Relaxed structures: CaLa2SnN

In CaLa2SnN, a fraction x of the N atoms was replaced by C. Every composition used one cell of 10 atoms with 2 of these sites, and the atoms and the lattice relaxed.

CaLa2SnN (P4/mmm), relaxed in LDA (VASP):
{"group": "P4/mmm", "cell": {"a": 4.994, "c": 4.829}, "sites": [["Ca", "1a", 0, 0, 0], ["La", "2e", 0, 0.5, 0.5], ["N", "1b", 0, 0, 0.5], ["Sn", "1c", 0.5, 0.5, 0]]}

CaLa2SnN (P4/mmm), relaxed in r2SCAN+rVV10 (VASP):
{"group": "P4/mmm", "cell": {"a": 5.074, "c": 4.938}, "sites": [["Ca", "1a", 0, 0, 0], ["La", "2e", 0, 0.5, 0.5], ["N", "1b", 0, 0, 0.5], ["Sn", "1c", 0.5, 0.5, 0]]}

CaLa2SnN (P4/mmm), relaxed in SCAN+rVV10 (VASP):
{"group": "P4/mmm", "cell": {"a": 5.07, "c": 4.919}, "sites": [["Ca", "1a", 0, 0, 0], ["La", "2e", 0, 0.5, 0.5], ["N", "1b", 0, 0, 0.5], ["Sn", "1c", 0.5, 0.5, 0]]}

CaLa2SnN (P4/mmm), relaxed in HSE12s (our DFT code):
{"group": "P4/mmm", "cell": {"a": 5.097, "c": 4.932}, "sites": [["Ca", "1a", 0, 0, 0], ["La", "2e", 0, 0.5, 0.5], ["N", "1b", 0, 0, 0.5], ["Sn", "1c", 0.5, 0.5, 0]]}

CaLa2SnN (P4/mmm), relaxed in vdW-DF (SIESTA):
{"group": "P4/mmm", "cell": {"a": 5.178, "c": 5.013}, "sites": [["Ca", "1a", 0, 0, 0], ["La", "2e", 0, 0.5, 0.5], ["N", "1b", 0, 0, 0.5], ["Sn", "1c", 0.5, 0.5, 0]]}

Ca2La4Sn2CN (I4/mmm), relaxed in PBEsol (our DFT code):
{"group": "I4/mmm", "cell": {"a": 7.213, "c": 9.847}, "sites": [["C", "2b", 0, 0, 0.5], ["Ca", "4e", 0, 0, 0.2483], ["La", "8h", 0.2494, 0.2494, 0], ["N", "2a", 0, 0, 0], ["Sn", "4d", 0, 0.5, 0.25]]}

Ca2La4Sn2CN (I4/mmm), relaxed in LDA (VASP):
{"group": "I4/mmm", "cell": {"a": 7.156, "c": 9.74}, "sites": [["C", "2b", 0, 0, 0.5], ["Ca", "4e", 0, 0, 0.2482], ["La", "8h", 0.2492, 0.2492, 0], ["N", "2a", 0, 0, 0], ["Sn", "4d", 0, 0.5, 0.25]]}

Ca2La4Sn2CN (I4/mmm), relaxed in r2SCAN+rVV10 (VASP):
{"group": "I4/mmm", "cell": {"a": 7.272, "c": 9.956}, "sites": [["C", "2b", 0, 0, 0.5], ["Ca", "4e", 0, 0, 0.248], ["La", "8h", 0.2496, 0.2496, 0], ["N", "2a", 0, 0, 0], ["Sn", "4d", 0, 0.5, 0.25]]}

Ca2La4Sn2CN (I4/mmm), relaxed in SCAN+rVV10 (VASP):
{"group": "I4/mmm", "cell": {"a": 7.262, "c": 9.929}, "sites": [["C", "2b", 0, 0, 0.5], ["Ca", "4e", 0, 0, 0.2489], ["La", "8h", 0.2494, 0.2494, 0], ["N", "2a", 0, 0, 0], ["Sn", "4d", 0, 0.5, 0.25]]}

Ca2La4Sn2CN (I4/mmm), relaxed in HSE06 (our DFT code):
{"group": "I4/mmm", "cell": {"a": 7.299, "c": 9.949}, "sites": [["C", "2b", 0, 0, 0.5], ["Ca", "4e", 0, 0, 0.2478], ["La", "8h", 0.2499, 0.2499, 0], ["N", "2a", 0, 0, 0], ["Sn", "4d", 0, 0.5, 0.25]]}

Ca2La4Sn2CN (I4/mmm), relaxed in HSE12s (our DFT code):
{"group": "I4/mmm", "cell": {"a": 7.311, "c": 9.945}, "sites": [["C", "2b", 0, 0, 0.5], ["Ca", "4e", 0, 0, 0.2474], ["La", "8h", 0.2499, 0.2499, 0], ["N", "2a", 0, 0, 0], ["Sn", "4d", 0, 0.5, 0.25]]}

Ca2La4Sn2CN (I4/mmm), relaxed in vdW-DF (SIESTA):
{"group": "I4/mmm", "cell": {"a": 7.416, "c": 10.098}, "sites": [["C", "2b", 0, 0, 0.5], ["Ca", "4e", 0, 0, 0.2483], ["La", "8h", 0.25, 0.25, 0], ["N", "2a", 0, 0, 0], ["Sn", "4d", 0, 0.5, 0.25]]}

CaLa2SnC (P4/mmm), relaxed in LDA (VASP):
{"group": "P4/mmm", "cell": {"a": 5.088, "c": 4.942}, "sites": [["C", "1b", 0, 0, 0.5], ["Ca", "1a", 0, 0, 0], ["La", "2e", 0, 0.5, 0.5], ["Sn", "1c", 0.5, 0.5, 0]]}

CaLa2SnC (P4/mmm), relaxed in HSE06 (our DFT code):
{"group": "P4/mmm", "cell": {"a": 5.215, "c": 5.035}, "sites": [["C", "1b", 0, 0, 0.5], ["Ca", "1a", 0, 0, 0], ["La", "2e", 0, 0.5, 0.5], ["Sn", "1c", 0.5, 0.5, 0]]}

CaLa2SnC (P4/mmm), relaxed in HSE12s (our DFT code):
{"group": "P4/mmm", "cell": {"a": 5.222, "c": 5.039}, "sites": [["C", "1b", 0, 0, 0.5], ["Ca", "1a", 0, 0, 0], ["La", "2e", 0, 0.5, 0.5], ["Sn", "1c", 0.5, 0.5, 0]]}

CaLa2SnC (P4/mmm), relaxed in vdW-DF (SIESTA):
{"group": "P4/mmm", "cell": {"a": 5.285, "c": 5.109}, "sites": [["C", "1b", 0, 0, 0.5], ["Ca", "1a", 0, 0, 0], ["La", "2e", 0, 0.5, 0.5], ["Sn", "1c", 0.5, 0.5, 0]]}
